Relaxed structures: Rb2InGaAs2O

Hydrostatic pressure was applied to Rb2InGaAs2O. The atoms and the lattice relaxed at each pressure.

Rb2InGaAs2O (Cm), relaxed in HSE06 (VASP):
{"group": "Cm", "cell": {"a": 12.64, "b": 4.177, "c": 8.149, "beta": 120.66}, "sites": [["As", "2a", 0.1921, 0, 0.7544], ["As", "2a", 0.2942, 0.5, 0.2389], ["Ga", "2a", 0.1723, 0, 0.0596], ["In", "2a", 0.3269, 0.5, 0.9386], ["O", "2a", 0.0103, 0, 0.0032], ["Rb", "2a", 0.0587, 0.5, 0.3191], ["Rb", "2a", 0.4456, 0, 0.6863]]}

Rb2InGaAs2O (Cm), at 1 GPa, relaxed in HSE06 (VASP):
{"group": "Cm", "cell": {"a": 12.575, "b": 4.147, "c": 8.002, "beta": 120.93}, "sites": [["As", "2a", 0.1901, 0, 0.7491], ["As", "2a", 0.2961, 0.5, 0.2445], ["Ga", "2a", 0.1732, 0, 0.0612], ["In", "2a", 0.3263, 0.5, 0.9373], ["O", "2a", 0.0105, 0, 0.0039], ["Rb", "2a", 0.0587, 0.5, 0.3196], ["Rb", "2a", 0.445, 0, 0.6844]]}

Rb2InGaAs2O (Cm), at 1 GPa, relaxed in PBEsol (VASP):
{"group": "Cm", "cell": {"a": 12.534, "b": 4.127, "c": 7.851, "beta": 121.39}, "sites": [["As", "2a", 0.1861, 0, 0.7401], ["As", "2a", 0.2996, 0.5, 0.2529], ["Ga", "2a", 0.1752, 0, 0.0635], ["In", "2a", 0.3244, 0.5, 0.9347], ["O", "2a", 0.0109, 0, 0.0053], ["Rb", "2a", 0.0573, 0.5, 0.3138], ["Rb", "2a", 0.4466, 0, 0.6896]]}

Rb2InGaAs2O (Cm), at 1 GPa, relaxed in r2SCAN (VASP):
{"group": "Cm", "cell": {"a": 12.599, "b": 4.151, "c": 7.925, "beta": 120.98}, "sites": [["As", "2a", 0.1895, 0, 0.746], ["As", "2a", 0.2964, 0.5, 0.2476], ["Ga", "2a", 0.1742, 0, 0.0627], ["In", "2a", 0.3257, 0.5, 0.9357], ["O", "2a", 0.0108, 0, 0.0046], ["Rb", "2a", 0.0567, 0.5, 0.3166], ["Rb", "2a", 0.4467, 0, 0.6867]]}

Rb2InGaAs2O (Cm), at 2 GPa, relaxed in HSE06 (VASP):
{"group": "Cm", "cell": {"a": 12.511, "b": 4.121, "c": 7.883, "beta": 121.12}, "sites": [["As", "2a", 0.1885, 0, 0.7448], ["As", "2a", 0.2977, 0.5, 0.249], ["Ga", "2a", 0.1742, 0, 0.0627], ["In", "2a", 0.3257, 0.5, 0.936], ["O", "2a", 0.0107, 0, 0.0045], ["Rb", "2a", 0.0583, 0.5, 0.3193], ["Rb", "2a", 0.445, 0, 0.6838]]}

Rb2InGaAs2O (Cm), at 2 GPa, relaxed in PBEsol (VASP):
{"group": "Cm", "cell": {"a": 12.463, "b": 4.104, "c": 7.735, "beta": 121.5}, "sites": [["As", "2a", 0.1845, 0, 0.7358], ["As", "2a", 0.3011, 0.5, 0.2575], ["Ga", "2a", 0.1762, 0, 0.065], ["In", "2a", 0.3237, 0.5, 0.9333], ["O", "2a", 0.0111, 0, 0.0057], ["Rb", "2a", 0.0566, 0.5, 0.3133], ["Rb", "2a", 0.4469, 0, 0.6893]]}

Rb2InGaAs2O (Cm), at 2 GPa, relaxed in r2SCAN (VASP):
{"group": "Cm", "cell": {"a": 12.532, "b": 4.128, "c": 7.809, "beta": 121.1}, "sites": [["As", "2a", 0.1881, 0, 0.742], ["As", "2a", 0.2977, 0.5, 0.2519], ["Ga", "2a", 0.1752, 0, 0.0644], ["In", "2a", 0.3251, 0.5, 0.9343], ["O", "2a", 0.0109, 0, 0.005], ["Rb", "2a", 0.056, 0.5, 0.316], ["Rb", "2a", 0.447, 0, 0.6863]]}

Rb2InGaAs2O (Cm), at 3 GPa, relaxed in HSE06 (VASP):
{"group": "Cm", "cell": {"a": 12.45, "b": 4.099, "c": 7.787, "beta": 121.25}, "sites": [["As", "2a", 0.1871, 0, 0.7412], ["As", "2a", 0.299, 0.5, 0.2527], ["Ga", "2a", 0.175, 0, 0.0639], ["In", "2a", 0.3251, 0.5, 0.9349], ["O", "2a", 0.0108, 0, 0.0049], ["Rb", "2a", 0.0577, 0.5, 0.3187], ["Rb", "2a", 0.4452, 0, 0.6838]]}

Rb2InGaAs2O (Cm), at 3 GPa, relaxed in PBEsol (VASP):
{"group": "Cm", "cell": {"a": 12.395, "b": 4.084, "c": 7.635, "beta": 121.58}, "sites": [["As", "2a", 0.1832, 0, 0.732], ["As", "2a", 0.3023, 0.5, 0.2614], ["Ga", "2a", 0.1771, 0, 0.0665], ["In", "2a", 0.3231, 0.5, 0.9319], ["O", "2a", 0.0112, 0, 0.0061], ["Rb", "2a", 0.0557, 0.5, 0.3126], ["Rb", "2a", 0.4474, 0, 0.6895]]}

Rb2InGaAs2O (Cm), at 3 GPa, relaxed in r2SCAN (VASP):
{"group": "Cm", "cell": {"a": 12.469, "b": 4.107, "c": 7.707, "beta": 121.15}, "sites": [["As", "2a", 0.187, 0, 0.7384], ["As", "2a", 0.2987, 0.5, 0.2556], ["Ga", "2a", 0.176, 0, 0.0655], ["In", "2a", 0.3246, 0.5, 0.9331], ["O", "2a", 0.0111, 0, 0.0055], ["Rb", "2a", 0.0551, 0.5, 0.3154], ["Rb", "2a", 0.4475, 0, 0.6865]]}

Rb2InGaAs2O (Cm), at 4 GPa, relaxed in HSE06 (VASP):
{"group": "Cm", "cell": {"a": 12.393, "b": 4.08, "c": 7.686, "beta": 121.3}, "sites": [["As", "2a", 0.186, 0, 0.7377], ["As", "2a", 0.3, 0.5, 0.2564], ["Ga", "2a", 0.1758, 0, 0.0652], ["In", "2a", 0.3246, 0.5, 0.9336], ["O", "2a", 0.011, 0, 0.0053], ["Rb", "2a", 0.0568, 0.5, 0.3176], ["Rb", "2a", 0.4459, 0, 0.6842]]}

Rb2InGaAs2O (Cm), at 4 GPa, relaxed in PBEsol (VASP):
{"group": "Cm", "cell": {"a": 12.33, "b": 4.068, "c": 7.54, "beta": 121.58}, "sites": [["As", "2a", 0.1822, 0, 0.7286], ["As", "2a", 0.3032, 0.5, 0.265], ["Ga", "2a", 0.1779, 0, 0.0679], ["In", "2a", 0.3225, 0.5, 0.9305], ["O", "2a", 0.0113, 0, 0.0064], ["Rb", "2a", 0.0546, 0.5, 0.3115], ["Rb", "2a", 0.4482, 0, 0.6901]]}

Rb2InGaAs2O (Cm), at 4 GPa, relaxed in r2SCAN (VASP):
{"group": "Cm", "cell": {"a": 12.409, "b": 4.089, "c": 7.612, "beta": 121.13}, "sites": [["As", "2a", 0.1862, 0, 0.7352], ["As", "2a", 0.2995, 0.5, 0.2589], ["Ga", "2a", 0.1767, 0, 0.0666], ["In", "2a", 0.3242, 0.5, 0.9319], ["O", "2a", 0.0112, 0, 0.0058], ["Rb", "2a", 0.054, 0.5, 0.3145], ["Rb", "2a", 0.4483, 0, 0.687]]}
